Relaxed structures: MnCo2Sn

In MnCo2Sn, one Mn atom in 8 was replaced by Ge or Pt. All runs used one cell of 32 atoms, in which the atoms and the lattice relaxed.

Ge substituting for Mn in MnCo2Sn (Fm-3m), 1 in 8, spin-polarized, relaxed in PBEsol:
{"group": "Fm-3m", "cell": {"a": 11.827}, "sites": [["Co", "32f", 0.1225, 0.1225, 0.1225], ["Co", "32f", 0.1258, 0.1258, 0.3742], ["Ge", "4a", 0, 0, 0], ["Mn", "4b", 0, 0, 0.5], ["Mn", "24d", 0, 0.25, 0.25], ["Sn", "8c", 0.25, 0.25, 0.25], ["Sn", "24e", 0, 0, 0.2547]]}

Ge substituting for Mn in MnCo2Sn (Fm-3m), 1 in 8, spin-polarized, relaxed in r2SCAN:
{"group": "Fm-3m", "cell": {"a": 11.928}, "sites": [["Co", "32f", 0.1223, 0.1223, 0.1223], ["Co", "32f", 0.1256, 0.1256, 0.3744], ["Ge", "4a", 0, 0, 0], ["Mn", "4b", 0, 0, 0.5], ["Mn", "24d", 0, 0.25, 0.25], ["Sn", "8c", 0.25, 0.25, 0.25], ["Sn", "24e", 0, 0, 0.2545]]}

Pt substituting for Mn in MnCo2Sn (Fm-3m), 1 in 8, spin-polarized, relaxed in PBEsol:
{"group": "Fm-3m", "cell": {"a": 11.85}, "sites": [["Co", "32f", 0.1251, 0.1251, 0.3749], ["Co", "32f", 0.1256, 0.1256, 0.1256], ["Mn", "4b", 0, 0, 0.5], ["Mn", "24d", 0, 0.25, 0.25], ["Pt", "4a", 0, 0, 0], ["Sn", "8c", 0.25, 0.25, 0.25], ["Sn", "24e", 0, 0, 0.2518]]}

Pt substituting for Mn in MnCo2Sn (Fm-3m), 1 in 8, spin-polarized, relaxed in r2SCAN:
{"group": "Fm-3m", "cell": {"a": 11.942}, "sites": [["Co", "32f", 0.1251, 0.1251, 0.3749], ["Co", "32f", 0.1252, 0.1252, 0.1252], ["Mn", "4b", 0, 0, 0.5], ["Mn", "24d", 0, 0.25, 0.25], ["Pt", "4a", 0, 0, 0], ["Sn", "8c", 0.25, 0.25, 0.25], ["Sn", "24e", 0, 0, 0.252]]}
